Computed properties of Ga7P2Bi3Sb2 (R3m)

This crystal was built from Ga7P2As3Sb2 (R3m; itself made from GaAs by substitution) by replacing As by Bi.

Method
r2SCAN: meta-GGA DFT (our DFT code), gave the structure
PBEsol: plane-wave DFT (our DFT code), relaxed for itself
PET-MAD-S 1.6: machine-learned potential, relaxed for itself

Computing times, on virtual CPUs of a shared Intel Xeon server
Method | k-points | One run
r2SCAN (our DFT code) | 9×9×9 | 4.6 min on 12 CPUs
r2SCAN (VASP) | 9×9×9 | not given
PBEsol (our DFT code) | 9×9×9 | 3.8 min on 6 CPUs
HISS (our DFT code) | 5×5×5 | 7.2 min on 12 CPUs
PET-MAD-S 1.6 | n/a | under 1 s on 1 CPU
One run is the wall time to compute the 14-atom cell from scratch, at fixed geometry with those k-points, plus any analysis of its bands, orbitals and charges, which differs between methods.

The formation energy's elemental references include orthorhombic P. The density of states is a broadened average over interpolated bands, and can be 20% or more from the value at the Fermi level itself.

Properties
Method | Formation energy (eV/atom) | Volume per atom (Å³) | Bulk modulus (GPa) | Density of states within 0.4 eV of E_F (states/eV per atom)
r2SCAN | −0.133 | 27.57 | n/a | 0.07
PBEsol | −0.043 | 27.30 | n/a | 0.11
PET-MAD-S 1.6 | −0.139 | 27.60 | 50 | n/a

It has no band gap in r2SCAN.

Stability
At 0 K, PET-MAD-S 1.6 finds no imaginary vibration in a supercell of 56 atoms.

Structure
The crystal is trigonal (R3m). Its primitive cell in extended XYZ format, in Å:
14
Lattice="2.1343 3.6967 0 -2.1343 3.6967 0 0 -2.4644 24.4614" pbc="T T T"
P 0 4.929 11.079
P 0 0 8.045
Ga 0 0 0.075
Ga 0 0 20.97
Ga 0 2.464 17.196
Ga 0 4.929 13.432
Ga 0 0 10.416
Ga 0 2.464 7.404
Ga 0 4.929 3.832
Bi 0 0 18.232
Bi 0 2.464 14.481
Bi 0 4.929 1.097
Sb 0 4.929 21.887
Sb 0 2.464 4.736